Relaxed structures: TiPtSi

Biaxial strain was applied to TiPtSi in the (110) plane. Positive strain is tensile. Indices refer to the conventional cell of the ordered crystal (F-43m). The atoms and the rest of the lattice relaxed, so that the only stress is the imposed one.

TiPtSi (F-43m), +1% biaxial strain in the (110) plane, relaxed in r2SCAN (VASP):
{"group": "Imm2", "cell": {"a": 4.117, "b": 4.192, "c": 5.929}, "sites": [["Pt", "2b", 0, 0.5, 0.2496], ["Si", "2a", 0, 0, 0.4983], ["Ti", "2a", 0, 0, 0.0021]]}

TiPtSi (F-43m), +1% biaxial strain in the (110) plane, relaxed in PBEsol (Quantum ESPRESSO):
{"group": "Imm2", "cell": {"a": 4.092, "b": 4.169, "c": 5.895}, "sites": [["Pt", "2b", 0, 0.5, 0.7503], ["Si", "2a", 0, 0, 0.502], ["Ti", "2a", 0, 0, 0.9977]]}

TiPtSi (F-43m), +1% biaxial strain in the (110) plane, relaxed in LDA (GPAW):
{"group": "Imm2", "cell": {"a": 4.067, "b": 4.144, "c": 5.861}, "sites": [["Pt", "2b", 0, 0.5, 0.2497], ["Si", "2a", 0, 0, 0.498], ["Ti", "2a", 0, 0, 0.0023]]}

TiPtSi (F-43m), +2% biaxial strain in the (110) plane, relaxed in r2SCAN (VASP):
{"group": "Imm2", "cell": {"a": 4.083, "b": 4.234, "c": 5.988}, "sites": [["Pt", "2b", 0, 0.5, 0.7507], ["Si", "2a", 0, 0, 0.5035], ["Ti", "2a", 0, 0, 0.9958]]}

TiPtSi (F-43m), +2% biaxial strain in the (110) plane, relaxed in PBEsol (Quantum ESPRESSO):
{"group": "Imm2", "cell": {"a": 4.057, "b": 4.21, "c": 5.954}, "sites": [["Pt", "2b", 0, 0.5, 0.7506], ["Si", "2a", 0, 0, 0.5039], ["Ti", "2a", 0, 0, 0.9955]]}

TiPtSi (F-43m), +2% biaxial strain in the (110) plane, relaxed in LDA (GPAW):
{"group": "Imm2", "cell": {"a": 4.031, "b": 4.185, "c": 5.919}, "sites": [["Pt", "2b", 0, 0.5, 0.2495], ["Si", "2a", 0, 0, 0.4959], ["Ti", "2a", 0, 0, 0.0046]]}

TiPtSi (F-43m), +3% biaxial strain in the (110) plane, relaxed in r2SCAN (VASP):
{"group": "Imm2", "cell": {"a": 4.049, "b": 4.275, "c": 6.046}, "sites": [["Pt", "2b", 0, 0.5, 0.2489], ["Si", "2a", 0, 0, 0.4949], ["Ti", "2a", 0, 0, 0.0062]]}

TiPtSi (F-43m), +3% biaxial strain in the (110) plane, relaxed in PBEsol (Quantum ESPRESSO):
{"group": "Imm2", "cell": {"a": 4.021, "b": 4.251, "c": 6.012}, "sites": [["Pt", "2b", 0, 0.5, 0.7509], ["Si", "2a", 0, 0, 0.506], ["Ti", "2a", 0, 0, 0.9932]]}

TiPtSi (F-43m), +3% biaxial strain in the (110) plane, relaxed in LDA (GPAW):
{"group": "Imm2", "cell": {"a": 3.995, "b": 4.226, "c": 5.977}, "sites": [["Pt", "2b", 0, 0.5, 0.2492], ["Si", "2a", 0, 0, 0.4938], ["Ti", "2a", 0, 0, 0.0069]]}

TiPtSi (F-43m), +3% biaxial strain in the (110) plane, other dimensions held, relaxed in r2SCAN (VASP):
{"group": "Imm2", "cell": {"a": 4.151, "b": 4.275, "c": 6.046}, "sites": [["Pt", "2b", 0, 0.5, 0.2493], ["Si", "2a", 0, 0, 0.4977], ["Ti", "2a", 0, 0, 0.003]]}

TiPtSi (F-43m), +3% biaxial strain in the (110) plane, other dimensions held, relaxed in PBEsol (Quantum ESPRESSO):
{"group": "Imm2", "cell": {"a": 4.127, "b": 4.251, "c": 6.012}, "sites": [["Pt", "2b", 0, 0.5, 0.7506], ["Si", "2a", 0, 0, 0.5027], ["Ti", "2a", 0, 0, 0.9967]]}

TiPtSi (F-43m), +3% biaxial strain in the (110) plane, other dimensions held, relaxed in LDA (GPAW):
{"group": "Imm2", "cell": {"a": 4.103, "b": 4.226, "c": 5.977}, "sites": [["Pt", "2b", 0, 0.5, 0.2495], ["Si", "2a", 0, 0, 0.4972], ["Ti", "2a", 0, 0, 0.0033]]}
